Monoclinic Hf8Pd4As3P from first principles

Hf8Pd4As3P was derived from Hf2NiP (P21/m) by replacing 75% of the P by As in an ordered pattern, then replacing Ni by Pd.

How was it computed?
The DFT code relaxed the cell in r2SCAN, with the DFT code's soft PAW datasets, plane waves to 500 eV, Gaussian smearing of 0.1 eV. That geometry also served for the hybrid HSE06. A copy was also relaxed with PBEsol.

Computing times, on virtual CPUs of a shared AMD EPYC server
Method | k-points | One run
r2SCAN | 6×6×5 | 2.8 min on 4 CPUs
PBEsol | 6×6×5 | 2.5 min on 2 CPUs
r2SCAN+rVV10 | 6×6×5 | 2.6 min on 2 CPUs
HSE06 | 6×6×5 | 2.9 min on 16 CPUs
PBEsol+DMFT (w2dynamics) | 6×6×6 | not given
One run is the wall time to compute the 16-atom cell from scratch, at fixed geometry with those k-points, plus any analysis of its bands, orbitals and charges, which differs between methods. DMFT's k-points and times are for primitive cells, which can have fewer atoms, and one run covers its bands and all the iterations of its loop.

The formation energy's elemental references include orthorhombic P. HSE06 tends to make a metal's bands too wide and its moments too large, so a GGA is often nearer to measurement. The density of states is a broadened average over interpolated bands, and can be 20% or more from the value at the Fermi level itself.

Where are the atoms?
The crystal is monoclinic (Cm). Its primitive cell in extended XYZ format, in Å:
16
Lattice="2.2736 -6.1506 0.0266 6.5574 0.007 0.0266 -2.2416 1.5595 7.2622" pbc="T T T"
As 2.867 -0.841 2.204
As 7.272 -3.928 2.231
As 3.73 -3.737 5.111
P -0.68 -0.669 5.086
Pd 6.094 -3.052 5.856
Pd 1.636 -0.041 5.829
Pd 4.896 -4.548 1.476
Pd 0.493 -1.485 1.447
Hf 4.968 -2.253 3.178
Hf 2.769 -5.414 3.178
Hf 3.833 0.76 4.204
Hf 1.639 -2.283 4.173
Hf 3.805 -1.455 6.696
Hf 1.617 -4.601 6.696
Hf 4.955 -0.021 0.57
Hf 2.822 -3.105 0.588

What does the calculation predict?
Property | Method and value
Formation energy (eV/atom) | r2SCAN gives −0.881, PBEsol gives −0.856
Volume per atom (Å³) | r2SCAN gives 18.35, PBEsol gives 17.95
Density of states within 0.4 eV of E_F (states/eV per atom) | r2SCAN gives 0.53, HSE06 gives 0.40, PBEsol gives 0.61

It has no band gap in r2SCAN, and the states at the Fermi level are mainly Hf d. It has none in HSE06 either. Dynamical mean-field theory (PBEsol+DMFT in w2dynamics; U = 5.1 eV and J = 0.7 eV on Pd d; a static U of 2 eV on As p and 2 eV on P p) describes the paramagnet at 600 K. Such results depend on U and J, and some true Mott insulators stay metals. The paramagnet is a Fermi liquid. It has a mass enhancement of 1.0 and no large unscreened d moment.

What is known of its stability?
At 0 K, the machine-learned potential PET-OMat-S finds no imaginary vibration in a supercell of 64 atoms.